Relaxed structures: Li3ClI2

One point defect at a time was put into Li3ClI2: Cl vacancy; I vacancy; Ar interstitial. The perfect cell has 30 atoms. Its lattice was held, and the atoms relaxed.

A neutral Cl vacancy in Li3ClI2 (Imm2), 30-atom cell, spin-polarized, relaxed in HSE06:
29
Lattice="6.487 -6.5171 3.0116 -6.487 -6.5171 -3.0116 8.6493 0 -6.0233" pbc="T T T"
Cl 4.305 -6.517 -7.834
Li 4.326 -8.466 -6.478
Li 4.326 -4.569 -6.478
I 2.168 -8.635 -4.78
I 6.486 -8.64 -4.779
I 10.821 -8.643 -4.817
I 2.168 -4.399 -4.78
I 6.486 -4.394 -4.779
I 10.821 -4.391 -4.817
Li 2.171 -11.084 -3.458
Li 6.487 -11.087 -3.454
Li 2.171 -1.951 -3.458
Li 6.487 -1.947 -3.454
Li -2.211 -6.517 -3.018
Li 1.998 -6.517 -3.021
Li 6.662 -6.517 -3.026
Li 10.865 -6.517 -3.028
I -0.017 -10.922 -1.809
I 4.325 -10.89 -1.776
Cl -0.078 -6.517 -1.801
Cl 8.734 -6.517 -1.806
Cl 12.99 -6.517 -1.804
I -0.017 -2.113 -1.809
I 4.325 -2.144 -1.776
Li -0.008 -8.483 -0.463
Li 4.32 -8.394 -0.51
Li -0.008 -4.551 -0.463
Li 4.32 -4.64 -0.51
Li 6.482 -6.517 3.005

A neutral Cl vacancy in Li3ClI2 (Imm2), 30-atom cell, spin-polarized, relaxed in PBEsol:
29
Lattice="6.4319 -6.4673 2.9662 -6.4319 -6.4673 -2.9662 8.5758 0 -5.9325" pbc="T T T"
Cl 4.268 -6.467 -7.727
Li 4.292 -8.405 -6.388
Li 4.292 -4.529 -6.388
Li 8.571 0 -5.928
I 10.734 -8.575 -4.75
I 10.734 -4.359 -4.75
I 2.155 -8.563 -4.697
I 6.43 -8.573 -4.697
I 2.155 -4.371 -4.697
I 6.43 -4.361 -4.697
Li 2.151 -11.001 -3.414
Li 6.434 -11.005 -3.402
Li 2.151 -1.934 -3.414
Li 6.434 -1.929 -3.402
Li -2.188 -6.467 -2.959
Li 10.767 -6.467 -2.976
Li 2.027 -6.467 -2.933
Li 6.562 -6.467 -2.95
I -0.025 -10.841 -1.783
Cl -0.07 -6.467 -1.784
Cl 8.652 -6.467 -1.793
Cl 12.878 -6.467 -1.789
I -0.025 -2.094 -1.783
I 4.287 -10.807 -1.742
I 4.287 -2.127 -1.742
Li -0.011 -8.419 -0.463
Li 4.283 -8.318 -0.53
Li 4.283 -4.617 -0.53
Li -0.011 -4.516 -0.463

A neutral Cl vacancy in Li3ClI2 (Imm2), 30-atom cell, spin-polarized, relaxed in r2SCAN:
29
Lattice="6.5101 -6.5346 2.9951 -6.5101 -6.5346 -2.9951 8.6801 0 -5.9903" pbc="T T T"
Cl 4.321 -6.535 -7.793
Li 4.342 -8.493 -6.448
Li 4.342 -4.576 -6.448
Li 8.676 0 -5.987
I 2.177 -8.654 -4.753
I 6.508 -8.661 -4.751
I 10.86 -8.662 -4.794
I 2.177 -4.415 -4.753
I 6.508 -4.408 -4.751
I 10.86 -4.407 -4.794
Li 2.181 -11.113 -3.442
Li 6.509 -11.118 -3.437
Li 2.181 -1.956 -3.442
Li 6.509 -1.951 -3.437
Li -2.216 -6.535 -2.988
Li 2.033 -6.535 -2.977
Li 6.658 -6.535 -2.988
Li 10.899 -6.535 -3.004
I -0.019 -10.954 -1.799
I 4.341 -10.926 -1.762
Cl -0.076 -6.535 -1.794
Cl 8.761 -6.535 -1.8
Cl 13.035 -6.535 -1.8
I -0.019 -2.116 -1.799
I 4.341 -2.143 -1.762
Li -0.011 -8.507 -0.464
Li 4.336 -8.4 -0.53
Li 4.336 -4.669 -0.53
Li -0.011 -4.562 -0.464

A neutral I vacancy in Li3ClI2 (Imm2), 30-atom cell, spin-polarized, relaxed in HSE06:
29
Lattice="6.487 -6.5171 3.0116 -6.487 -6.5171 -3.0116 8.6493 0 -6.0233" pbc="T T T"
Cl 4.327 -6.493 -7.867
Li 4.353 -8.451 -6.495
Li 4.27 -4.564 -6.478
I 10.829 -8.671 -4.871
I 2.208 -8.674 -4.773
I 6.478 -8.671 -4.757
I 2.067 -4.4 -4.801
I 6.457 -4.384 -4.79
I 10.833 -4.392 -4.825
Li 2.16 -1.944 -3.47
Li 2.41 -11.094 -3.356
Li 6.505 -1.941 -3.44
Li 6.259 -11.094 -3.343
Li -2.181 -6.378 -3.095
Li 2.154 -6.522 -3.004
Li 6.522 -6.506 -2.985
Li 10.835 -6.536 -3.033
Li 15.105 -6.506 -3.015
I 0.098 -10.922 -1.82
Cl -0.047 -6.497 -1.839
Cl 4.333 -6.543 -1.822
Cl 8.71 -6.497 -1.792
Cl 12.951 -6.498 -1.779
I -0.05 -2.144 -1.835
I 4.324 -2.068 -1.772
Li 4.321 -8.597 -0.591
Li -0.035 -8.472 -0.483
Li -0.017 -4.564 -0.457
Li 4.374 -4.58 -0.465

A neutral I vacancy in Li3ClI2 (Imm2), 30-atom cell, spin-polarized, relaxed in PBEsol:
29
Lattice="6.4319 -6.4673 2.9662 -6.4319 -6.4673 -2.9662 8.5758 0 -5.9325" pbc="T T T"
Cl 4.295 -6.434 -7.771
Li 4.327 -8.384 -6.422
Li 4.227 -4.529 -6.379
Li 8.539 -12.915 -5.914
I 10.726 -8.603 -4.787
I 2.19 -8.604 -4.719
I 6.437 -8.607 -4.698
I 2.045 -4.362 -4.716
I 6.395 -4.359 -4.709
I 10.745 -4.367 -4.748
Li 2.142 -1.926 -3.409
Li 6.438 -1.927 -3.396
Li 2.402 -10.994 -3.31
Li 6.193 -10.992 -3.285
Li -2.162 -6.287 -3.065
Li 10.743 -6.489 -2.974
Li 2.141 -6.478 -2.945
Li 6.471 -6.469 -2.921
I 0.105 -10.841 -1.8
Cl 4.298 -6.522 -1.799
Cl -0.048 -6.441 -1.836
Cl 8.637 -6.441 -1.766
Cl 12.837 -6.434 -1.75
I -0.052 -2.12 -1.783
I 4.286 -2.065 -1.723
Li 4.28 -8.567 -0.569
Li -0.033 -8.405 -0.504
Li 4.34 -4.565 -0.467
Li -0.018 -4.532 -0.449

A neutral I vacancy in Li3ClI2 (Imm2), 30-atom cell, spin-polarized, relaxed in r2SCAN:
29
Lattice="6.5101 -6.5346 2.9951 -6.5101 -6.5346 -2.9951 8.6801 0 -5.9903" pbc="T T T"
Cl 4.343 -6.508 -7.831
Li 4.374 -8.474 -6.473
Li 4.283 -4.577 -6.442
Li 8.643 -13.055 -5.977
I 2.216 -8.689 -4.757
I 10.862 -8.695 -4.846
I 2.075 -4.414 -4.772
I 6.478 -4.402 -4.761
I 10.872 -4.414 -4.797
I 6.507 -8.688 -4.739
Li 2.171 -1.952 -3.45
Li 6.523 -1.949 -3.425
Li 2.435 -11.111 -3.333
Li 6.264 -11.11 -3.316
Li -2.188 -6.361 -3.098
Li 10.874 -6.56 -3.011
Li 2.164 -6.539 -2.975
Li 6.55 -6.525 -2.953
I 0.099 -10.959 -1.816
Cl 4.349 -6.568 -1.811
Cl -0.047 -6.512 -1.836
Cl 8.744 -6.513 -1.781
Cl 12.991 -6.511 -1.766
I -0.049 -2.145 -1.818
I 4.339 -2.08 -1.752
Li 4.335 -8.641 -0.586
Li -0.038 -8.498 -0.498
Li -0.016 -4.577 -0.453
Li 4.389 -4.6 -0.464

A neutral Ar interstitial in Li3ClI2 (Imm2), 30-atom cell, relaxed in HSE06:
31
Lattice="6.487 -6.5171 3.0116 -6.487 -6.5171 -3.0116 8.6493 0 -6.0233" pbc="T T T"
Cl 4.694 -6.515 -7.79
Cl 1.136 -6.648 -7.351
Li 4.391 -8.468 -6.473
Li 4.423 -4.566 -6.457
I 6.563 -8.767 -4.769
I 6.667 -4.523 -4.808
I 10.751 -8.551 -4.693
I 2.387 -8.856 -4.608
I 2.39 -4.394 -4.606
Li 9.364 -6.26 -3.793
Li 2.186 -1.945 -3.465
Li 6.861 -2.077 -3.421
Li 2.2 -11.227 -3.303
Li 6.808 -11.218 -3.317
Li 6.147 -6.656 -3.043
Li -1.955 -6.586 -3.042
Li 2.174 -6.62 -2.998
Li -6.013 -6.548 -3.012
Ar 11.221 -5.759 -2.01
I 4.511 -2.064 -1.928
Cl 0.09 -6.602 -1.8
Cl 8.134 -6.559 -1.779
I 0.002 -2.036 -1.839
I -0.005 -10.947 -1.748
Cl 4.211 -6.536 -1.746
I 4.458 -10.899 -1.642
Li -0.01 -4.497 -0.735
Li 4.4 -4.499 -0.555
Li 0.04 -8.563 -0.468
Li 4.26 -8.443 -0.37
I 2.115 -4.202 0.904

A neutral Ar interstitial in Li3ClI2 (Imm2), 30-atom cell, relaxed in PBEsol:
31
Lattice="6.4319 -6.4673 2.9662 -6.4319 -6.4673 -2.9662 8.5758 0 -5.9325" pbc="T T T"
Cl 4.67 -6.458 -7.674
Cl 1.145 -6.605 -7.233
Li 4.336 -8.391 -6.371
Li 4.377 -4.518 -6.372
I 6.506 -8.712 -4.693
I 6.63 -4.519 -4.741
I 10.663 -8.454 -4.566
I 2.368 -8.819 -4.521
I 2.371 -4.367 -4.525
Li 9.18 -6.157 -3.807
Li 6.814 -2.086 -3.387
Li 2.181 -1.923 -3.428
Li 6.728 -11.141 -3.271
Li 2.213 -11.181 -3.233
Li -1.917 -6.553 -2.981
Li 2.142 -6.586 -2.962
Li 6.071 -6.627 -2.99
Li -5.936 -6.489 -2.976
Ar 11.125 -5.714 -1.969
I 4.487 -2.039 -1.915
Cl 0.102 -6.565 -1.753
Cl 8.055 -6.502 -1.752
I -0.001 -1.993 -1.826
I -0.003 -10.862 -1.72
Cl 4.149 -6.484 -1.715
I 4.437 -10.814 -1.59
Li 0.002 -4.444 -0.767
Li 4.371 -4.451 -0.563
Li 0.062 -8.511 -0.439
Li 4.193 -8.374 -0.355
I 2.106 -4.145 0.884

A neutral Ar interstitial in Li3ClI2 (Imm2), 30-atom cell, relaxed in r2SCAN:
31
Lattice="6.5101 -6.5346 2.9951 -6.5101 -6.5346 -2.9951 8.6801 0 -5.9903" pbc="T T T"
Cl 4.702 -6.535 -7.744
Cl 1.113 -6.67 -7.34
Li 4.406 -8.5 -6.444
Li 4.434 -4.572 -6.423
I 6.702 -4.554 -4.791
I 6.582 -8.808 -4.741
I 2.393 -8.894 -4.591
I 10.8 -8.548 -4.624
I 2.388 -4.425 -4.575
Li 9.38 -6.239 -3.784
Li 2.199 -1.956 -3.458
Li 6.887 -2.092 -3.428
Li 2.221 -11.272 -3.273
Li 6.809 -11.263 -3.297
Li 2.18 -6.658 -2.978
Li 6.169 -6.691 -3.027
Li -6.029 -6.553 -3.001
Li -1.961 -6.613 -3.005
Ar 11.236 -5.743 -1.973
I 4.538 -2.047 -1.939
Cl 0.095 -6.633 -1.78
Cl 8.16 -6.577 -1.765
I 0.009 -2.025 -1.831
I -0.003 -10.968 -1.739
Cl 4.227 -6.557 -1.74
I 4.47 -10.923 -1.597
Li 0.002 -4.501 -0.757
Li 4.434 -4.499 -0.58
Li 0.055 -8.592 -0.443
Li 4.269 -8.454 -0.35
I 2.146 -4.211 0.879
